Relaxed structures: ScVO4

In ScVO4, one V atom in 4 was replaced by Ag, In or Bi. All runs used one cell of 24 atoms, in which the atoms and the lattice relaxed.

ScVO4 (C2/c), relaxed in HSE06 (our DFT code):
{"group": "C2/c", "cell": {"a": 6.838, "b": 10.644, "c": 4.837, "beta": 134.97}, "sites": [["O", "8f", 0.1596, 0.2062, 0.1492], ["O", "8f", 0.2394, 0.4563, 0.3294], ["Sc", "4e", 0, 0.375, 0.75], ["V", "4e", 0, 0.1248, 0.25]]}

ScVO4 (started in C2/c), relaxed in r2SCAN (our DFT code):
{"group": "I4_1/a", "origin": 2, "cell": {"a": 4.851, "c": 10.619}, "sites": [["O", "16f", 0.1617, 0.4889, 0.2928], ["Sc", "4a", 0, 0.25, 0.125], ["V", "4b", 0, 0.25, 0.625]]}

ScVO4 (started in C2/c), relaxed in optPBE-vdW (VASP):
{"group": "I4_1/a", "origin": 2, "cell": {"a": 4.903, "c": 10.745}, "sites": [["O", "16f", 0.1616, 0.4879, 0.2931], ["Sc", "4a", 0, 0.25, 0.125], ["V", "4b", 0, 0.25, 0.625]]}

ScVO4 (started in C2/c), relaxed in r2SCAN+D3(BJ)-ATM (our DFT code):
{"group": "I4_1/a", "origin": 2, "cell": {"a": 4.842, "c": 10.582}, "sites": [["O", "16f", 0.1622, 0.4889, 0.2925], ["Sc", "4a", 0, 0.25, 0.125], ["V", "4b", 0, 0.25, 0.625]]}

Ag substituting for V in ScVO4 (C2/c), 1 in 4, relaxed in HSE06 (our DFT code):
24
Lattice="-2.5096 -2.6443 -5.2756 2.5096 2.6443 -5.2756 4.4837 -4.745 0" pbc="T T T"
O 3.377 -3.073 -9.804
O 1.084 -1.625 -9.697
Sc -0.134 -2.508 -7.891
V 2.376 0.136 -7.696
Ag 2.108 -4.881 -7.458
O 3.149 -3.276 -7.103
O 1.332 -1.141 -6.956
O 0.826 -3.78 -6.211
O -1.094 -1.236 -6.211
O 5.494 -3.446 -6.133
O 3.741 -1.028 -6.133
V 0.095 0.004 -5.457
Sc 2.334 -2.369 -5.298
Sc 6.901 -2.105 -5.298
O 3.348 -4.045 -4.528
O 1.158 -0.747 -4.422
O 0.972 -3.224 -3.455
O 5.856 -2.99 -3.477
O -1.24 -1.793 -3.455
O 3.379 -1.484 -3.477
Sc 2.108 -4.881 -2.767
O 3.576 -3.841 -1.827
O 0.91 -1.231 -1.68
V 2.147 -2.377 -0.182

Ag substituting for V in ScVO4 (C2/c), 1 in 4, relaxed in PBEsol (our DFT code):
24
Lattice="-2.5431 -2.6652 -5.2049 2.5431 2.6652 -5.2049 4.4422 -4.6863 0" pbc="T T T"
O 3.353 -3.031 -9.61
O 1.088 -1.626 -9.575
V 2.382 0.161 -7.571
Ag 2.06 -4.847 -7.367
O 3.248 -3.342 -6.915
O 1.298 -1.148 -6.88
O 0.808 -3.741 -6.125
O 5.541 -3.368 -6.092
O -1.13 -1.267 -6.125
O 3.665 -0.996 -6.092
V 0.068 0.041 -5.434
Sc 2.288 -2.332 -5.178
Sc 6.918 -2.033 -5.178
O 3.31 -3.999 -4.405
O 1.134 -0.718 -4.37
O 5.845 -2.938 -3.483
O 3.361 -1.426 -3.483
O 0.959 -3.193 -3.445
O -1.281 -1.816 -3.445
Sc 2.06 -4.847 -2.715
Sc 2.382 0.161 -2.609
O 3.415 -3.688 -1.71
O 0.923 -1.195 -1.675
V 2.153 -2.384 -0.229

Ag substituting for V in ScVO4 (C2/c), 1 in 4, relaxed in r2SCAN (our DFT code):
24
Lattice="-2.5326 -2.6607 -5.2485 2.5326 2.6607 -5.2485 4.4857 -4.7376 0" pbc="T T T"
O 3.384 -3.073 -9.716
O 1.097 -1.63 -9.649
Sc -0.145 -2.515 -7.869
V 2.388 0.146 -7.653
Ag 2.098 -4.884 -7.428
O 3.218 -3.322 -7.011
O 1.327 -1.152 -6.934
O 0.819 -3.774 -6.177
O -1.109 -1.256 -6.177
O 5.545 -3.427 -6.123
O 3.717 -1.019 -6.123
V 0.078 0.028 -5.45
Sc 2.317 -2.359 -5.239
Sc 6.945 -2.087 -5.239
O 3.345 -4.033 -4.468
O 1.146 -0.739 -4.401
O 0.977 -3.223 -3.462
O 5.877 -2.987 -3.493
O -1.267 -1.807 -3.462
O 3.384 -1.458 -3.493
Sc 2.098 -4.884 -2.745
O 3.511 -3.785 -1.763
O 0.916 -1.217 -1.686
V 2.165 -2.396 -0.201

Ag substituting for V in ScVO4 (C2/c), 1 in 4, relaxed in optPBE-vdW (VASP):
24
Lattice="-2.5679 -2.6886 -5.3132 2.5679 2.6886 -5.3132 4.5398 -4.779 0" pbc="T T T"
O 3.429 -3.106 -9.82
O 1.128 -1.638 -9.786
Sc -0.149 -2.539 -7.964
V 2.419 0.15 -7.748
Ag 2.121 -4.929 -7.53
O 3.3 -3.375 -7.064
O 1.354 -1.178 -7.036
O 0.825 -3.795 -6.252
O -1.123 -1.283 -6.252
O 5.623 -3.453 -6.193
O 3.754 -1.027 -6.193
V 0.058 0.038 -5.524
Sc 2.341 -2.373 -5.301
Sc 7.036 -2.107 -5.301
O 3.38 -4.063 -4.507
O 1.142 -0.752 -4.473
O 5.964 -3.027 -3.553
O 3.414 -1.453 -3.553
O 0.992 -3.255 -3.503
O -1.29 -1.823 -3.503
Sc 2.121 -4.929 -2.775
O 3.509 -3.794 -1.75
O 0.916 -1.211 -1.723
V 2.212 -2.427 -0.211

Ag substituting for V in ScVO4 (C2/c), 1 in 4, relaxed in r2SCAN+D3(BJ)-ATM (our DFT code):
24
Lattice="-2.5313 -2.659 -5.2269 2.5313 2.659 -5.2269 4.4704 -4.7221 0" pbc="T T T"
O 3.372 -3.062 -9.669
O 1.094 -1.628 -9.607
Sc -0.148 -2.51 -7.839
V 2.383 0.149 -7.619
Ag 2.087 -4.871 -7.397
O 3.219 -3.322 -6.975
O 1.317 -1.15 -6.907
O 0.814 -3.762 -6.149
O 5.539 -3.413 -6.104
O -1.11 -1.258 -6.149
O 3.698 -1.011 -6.104
V 0.077 0.031 -5.433
Sc 2.304 -2.352 -5.213
Sc 6.933 -2.072 -5.213
O 3.333 -4.021 -4.443
O 1.141 -0.733 -4.38
O 0.972 -3.213 -3.454
O 5.86 -2.974 -3.485
O -1.268 -1.807 -3.454
O 3.377 -1.451 -3.485
Sc 2.087 -4.871 -2.733
O 3.487 -3.761 -1.748
O 0.918 -1.211 -1.68
V 2.158 -2.392 -0.206

In substituting for V in ScVO4 (C2/c), 1 in 4, spin-polarized, relaxed in HSE06 (our DFT code):
24
Lattice="-2.5781 -2.5785 -5.2587 2.5781 2.5785 -5.2587 4.8904 -4.8942 0" pbc="T T T"
Sc 0.089 -0.054 -10.354
O 3.799 -3.218 -9.604
O 1.305 -1.679 -9.65
In 2.379 -4.96 -7.841
V 2.512 0.066 -7.828
O 3.293 -3.26 -6.916
O 1.802 -1.207 -6.941
O 5.341 -3.78 -6.268
O 4.573 -0.982 -6.268
O 0.825 -3.733 -6.182
O -0.958 -1.292 -6.182
V 4.73 -4.974 -5.256
V 0.028 -4.946 -5.256
Sc 2.356 -2.393 -5.096
O 1.14 -0.768 -4.391
O 3.537 -4.124 -4.345
O 6.477 -3.227 -3.621
O 3.437 -1.535 -3.621
O 1.162 -3.278 -3.511
O -1.295 -1.748 -3.511
Sc 2.512 0.066 -2.793
Sc 2.379 -4.96 -2.691
O 4.042 -4.081 -1.658
O 0.643 -1.24 -1.683

In substituting for V in ScVO4 (C2/c), 1 in 4, spin-polarized, relaxed in PBEsol (our DFT code):
24
Lattice="-2.5309 -2.555 -5.2465 2.5309 2.555 -5.2465 4.8532 -4.902 0" pbc="T T T"
Sc 0.029 -0.049 -10.376
O 3.742 -3.243 -9.559
O 1.271 -1.649 -9.633
In 2.374 -4.954 -7.784
V 2.479 0.052 -7.83
O 1.746 -1.258 -6.954
O 3.329 -3.314 -6.859
O 5.436 -3.778 -6.243
O 0.835 -3.719 -6.174
O -0.94 -1.287 -6.174
O 4.375 -1.02 -6.243
V 4.72 -4.976 -5.238
V 0.029 -4.933 -5.238
Sc 2.398 -2.402 -5.129
O 1.155 -0.802 -4.386
O 3.537 -4.11 -4.313
O 6.394 -3.273 -3.621
O 3.417 -1.525 -3.621
O 1.172 -3.277 -3.53
O -1.276 -1.729 -3.53
Sc 2.479 0.052 -2.751
Sc 2.374 -4.954 -2.658
O 0.681 -1.193 -1.708
O 3.951 -4.039 -1.613

In substituting for V in ScVO4 (C2/c), 1 in 4, spin-polarized, relaxed in r2SCAN (our DFT code):
24
Lattice="-2.5447 -2.5636 -5.2753 2.5447 2.5636 -5.2753 4.8797 -4.9186 0" pbc="T T T"
Sc 0.038 -0.064 -10.416
O 1.286 -1.663 -9.693
O 3.763 -3.258 -9.617
V 2.492 0.052 -7.872
In 2.387 -4.971 -7.842
O 1.758 -1.248 -6.994
O 3.329 -3.309 -6.914
O 5.42 -3.789 -6.276
O 4.444 -1.026 -6.276
O 0.854 -3.744 -6.202
O -0.959 -1.279 -6.202
V 0.035 -4.95 -5.267
V 4.74 -4.991 -5.267
Sc 2.402 -2.395 -5.14
O 1.154 -0.797 -4.417
O 3.557 -4.12 -4.342
O 6.431 -3.283 -3.626
O 3.433 -1.532 -3.626
O 1.177 -3.289 -3.541
O -1.281 -1.734 -3.541
Sc 2.492 0.052 -2.76
Sc 2.387 -4.971 -2.693
O 0.682 -1.211 -1.719
O 3.991 -4.069 -1.639

In substituting for V in ScVO4 (C2/c), 1 in 4, spin-polarized, relaxed in optPBE-vdW (VASP):
24
Lattice="-2.574 -2.5918 -5.328 2.574 2.5918 -5.328 4.9343 -4.9711 0" pbc="T T T"
Sc 0.036 -0.051 -10.533
O 1.299 -1.679 -9.788
O 3.809 -3.283 -9.716
In 2.414 -5.024 -7.923
V 2.521 0.053 -7.95
O 1.778 -1.272 -7.065
O 3.369 -3.35 -6.981
O 0.842 -3.77 -6.262
O 5.517 -3.827 -6.328
O -0.949 -1.307 -6.262
O 4.459 -1.038 -6.328
V 0.03 -5.004 -5.321
V 4.797 -5.045 -5.321
Sc 2.431 -2.434 -5.205
O 1.168 -0.807 -4.46
O 3.593 -4.174 -4.387
O 6.513 -3.314 -3.671
O 3.463 -1.55 -3.671
O 1.193 -3.318 -3.573
O -1.3 -1.76 -3.573
Sc 2.521 0.053 -2.79
Sc 2.414 -5.024 -2.699
O 4.032 -4.107 -1.653
O 0.69 -1.214 -1.737

In substituting for V in ScVO4 (C2/c), 1 in 4, spin-polarized, relaxed in r2SCAN+D3(BJ)-ATM (our DFT code):
24
Lattice="-2.5293 -2.5519 -5.2658 2.5293 2.5519 -5.2658 4.869 -4.9149 0" pbc="T T T"
Sc 0.027 -0.069 -10.403
O 1.28 -1.654 -9.677
O 3.747 -3.263 -9.595
V 2.482 0.047 -7.864
In 2.387 -4.962 -7.829
O 1.745 -1.253 -6.988
O 3.331 -3.315 -6.895
O 5.425 -3.785 -6.261
O 4.408 -1.036 -6.261
O 0.861 -3.737 -6.19
O -0.956 -1.272 -6.19
V 4.735 -4.986 -5.255
V 0.039 -4.939 -5.255
Sc 2.407 -2.389 -5.137
O 1.154 -0.803 -4.411
O 3.557 -4.109 -4.329
O 6.406 -3.294 -3.619
O 3.427 -1.526 -3.619
O 1.18 -3.285 -3.539
O -1.275 -1.724 -3.539
Sc 2.387 -4.962 -2.691
Sc 2.482 0.047 -2.745
O 0.69 -1.204 -1.722
O 3.972 -4.057 -1.629

Bi substituting for V in ScVO4 (C2/c), 1 in 4, relaxed in HSE06 (our DFT code):
24
Lattice="-2.468 -2.4587 -5.3467 2.468 2.4587 -5.3467 4.9286 -4.9078 0" pbc="T T T"
O 1.276 -1.63 -9.889
O 3.66 -3.33 -9.744
Sc -0.002 -2.456 -7.973
Sc 4.93 -2.451 -8.003
O 1.652 -1.259 -7.173
O 3.363 -3.454 -7.046
O 0.882 -3.714 -6.253
O -0.886 -1.199 -6.253
O 5.753 -3.673 -6.199
O 4.108 -1.23 -6.199
V 4.911 -4.887 -5.359
Sc 2.448 -2.406 -5.358
Sc 2.485 2.411 -5.358
O 1.188 -0.824 -4.542
O 3.733 -4.032 -4.397
O 6.443 -3.352 -3.607
O 3.418 -1.551 -3.607
O 1.25 -3.257 -3.546
O -1.254 -1.656 -3.546
V -0.002 -2.456 -2.687
Bi 4.93 -2.451 -2.698
O 0.812 -1.195 -1.826
O 4.03 -3.907 -1.699
V 2.481 -2.475 -0.013

Bi substituting for V in ScVO4 (C2/c), 1 in 4, relaxed in PBEsol (our DFT code):
24
Lattice="-2.497 -2.5178 -5.3034 2.497 2.5178 -5.3034 4.8068 -4.8453 0" pbc="T T T"
O 1.27 -1.629 -9.82
O 3.578 -3.273 -9.654
Bi 2.357 -4.893 -7.908
Sc -0.047 -2.47 -7.899
Sc 4.854 -2.375 -7.937
V 2.45 0.048 -7.881
O 1.57 -1.274 -7.095
O 3.371 -3.452 -6.936
O 0.873 -3.72 -6.223
O 5.726 -3.57 -6.191
O -0.966 -1.22 -6.223
O 3.981 -1.181 -6.191
V 4.774 -4.791 -5.394
Sc 2.374 -2.366 -5.312
Sc 2.527 2.461 -5.312
O 1.133 -0.794 -4.517
O 3.632 -3.995 -4.351
O 6.361 -3.252 -3.605
O 3.346 -1.498 -3.605
O 1.177 -3.234 -3.507
O -1.27 -1.706 -3.507
O 0.834 -1.149 -1.791
O 3.84 -3.816 -1.632
V 2.436 -2.477 -0.09

Bi substituting for V in ScVO4 (C2/c), 1 in 4, relaxed in r2SCAN (our DFT code):
24
Lattice="-2.4737 -2.4642 -5.3346 2.4737 2.4642 -5.3346 4.9473 -4.9258 0" pbc="T T T"
O 1.279 -1.626 -9.852
O 3.673 -3.353 -9.71
Sc 0 -2.464 -7.963
Sc 4.947 -2.462 -7.984
O 1.649 -1.268 -7.15
O 3.388 -3.469 -7.013
O 0.891 -3.722 -6.244
O 5.787 -3.687 -6.198
O -0.891 -1.205 -6.244
O 4.107 -1.237 -6.198
V 4.931 -4.903 -5.346
Sc 2.449 -2.417 -5.345
Sc 2.499 2.419 -5.345
O 1.195 -0.837 -4.517
O 3.748 -4.036 -4.376
O 6.47 -3.377 -3.613
O 3.425 -1.547 -3.613
O 1.262 -3.278 -3.548
O -1.262 -1.649 -3.548
V 0 -2.464 -2.684
Bi 4.947 -2.462 -2.698
O 0.824 -1.195 -1.816
O 4.033 -3.92 -1.678
V 2.489 -2.485 -0.011

Bi substituting for V in ScVO4 (C2/c), 1 in 4, relaxed in optPBE-vdW (VASP):
24
Lattice="-2.5108 -2.5021 -5.4102 2.5108 2.5021 -5.4102 4.9775 -4.9578 0" pbc="T T T"
O 1.303 -1.635 -10.009
O 3.703 -3.37 -9.853
Sc 4.989 -2.467 -8.1
Sc -0.011 -2.491 -8.045
O 1.656 -1.285 -7.252
O 3.432 -3.496 -7.104
O 0.898 -3.749 -6.331
O 5.844 -3.692 -6.284
O -0.92 -1.232 -6.331
O 4.133 -1.243 -6.284
V 4.951 -4.929 -5.444
Sc 2.464 -2.427 -5.423
Sc 2.536 2.451 -5.423
O 1.186 -0.844 -4.599
O 3.764 -4.067 -4.443
O 3.43 -1.541 -3.665
O 1.57 1.564 -3.665
O 1.264 -3.303 -3.586
O -1.286 -1.678 -3.586
V -0.011 -2.491 -2.705
Bi 4.989 -2.467 -2.733
O 0.832 -1.194 -1.842
O 4.034 -3.94 -1.694
V 2.515 -2.508 -0.034

Bi substituting for V in ScVO4 (C2/c), 1 in 4, relaxed in r2SCAN+D3(BJ)-ATM (our DFT code):
24
Lattice="-2.4679 -2.4575 -5.3141 2.4679 2.4575 -5.3141 4.9416 -4.9185 0" pbc="T T T"
O 1.278 -1.62 -9.809
O 3.668 -3.352 -9.667
Sc 4.94 -2.46 -7.953
Sc 0.001 -2.458 -7.936
O 1.648 -1.267 -7.122
O 3.386 -3.466 -6.979
O 0.891 -3.715 -6.223
O 5.781 -3.685 -6.178
O -0.888 -1.202 -6.223
O 4.099 -1.236 -6.178
V 4.925 -4.895 -5.324
Sc 2.444 -2.415 -5.323
Sc 2.495 2.413 -5.323
O 1.193 -0.839 -4.495
O 3.744 -4.026 -4.353
O 6.459 -3.377 -3.603
O 3.421 -1.543 -3.603
O 1.264 -3.275 -3.539
O -1.262 -1.642 -3.539
V 0.001 -2.458 -2.678
Bi 4.94 -2.46 -2.69
O 0.823 -1.192 -1.808
O 4.026 -3.911 -1.665
V 2.487 -2.482 -0.009
